Sc3SN2 (Immm)

This crystal was built from ScS (Fm-3m) by replacing 66.7% of the S by N in an ordered pattern.

Structure relaxed by PBE in the program VASP. Relaxed separately: the machine-learned potential MACE-MPA-0.

Computing times, on virtual CPUs of a shared server
Method | k-points | One run
PBE (VASP) | 10×10×10 | 5.4 min on 1 CPU
MACE-MPA-0 | n/a | under 1 s on 1 CPU
One run is the wall time to compute the 6-atom cell from scratch, at fixed geometry with those k-points, plus any analysis of its bands, orbitals and charges, which differs between methods.

The formation energy's elemental references include the S8 molecule. The plasma energy is the unscreened one, from the bands' slopes on the Fermi surface, which was sampled on a fine grid of its own, and not on the k-mesh. It is not the plasmon's energy, which is shifted by transitions between bands. Among metals that have been measured, Drude fits to optical data mostly come within 10% of such values for simple and noble metals. They are up to about 40% lower for transition metals and their compounds, and lower still for strongly correlated ones. The mean over directions is a root mean square. The product ρλ of resistivity and mean free path follows from the Fermi surface alone, which was sampled on a fine grid of its own, and not on the k-mesh. It assumes one mean free path λ for all electrons, and gives neither ρ nor λ by itself. The smaller it is, the less resistivity a thin film's or wire's surfaces add. As a guide to real films it is rough: among metals that have been measured, fits to resistivity against thickness match it for some, and are larger for most, at times tenfold. The mean over directions is a harmonic one.

The crystal is orthorhombic, Immm (No. 71), with a = 3.296 Å, b = 4.878 Å, c = 10.146 Å. Its sites are N 4i (0, 0, 0.1661); S 2c (0, 0, 1/2); Sc 4j (0, 1/2, 0.1929), 2b (1/2, 0, 0).

Property | Method and value
Formation energy (eV/atom) | PBE gives −1.792, MACE-MPA-0 gives −1.844
Volume per atom (Å³) | PBE gives 13.60, MACE-MPA-0 gives 13.29
Drude plasma energy (mean over directions), in eV | PBE gives 4.66
Resistivity times mean free path, ρλ (mean over directions), in 10⁻¹⁶ Ω m² | PBE gives 15.3

It has no band gap in PBE, and the states at the Fermi level are mainly Sc d.

At 0 K, MACE-MPA-0 finds no imaginary vibration in a supercell of 24 atoms. Its PBE energy of mixing from ScS and ScN in the Fm-3m structure is +109 meV/atom.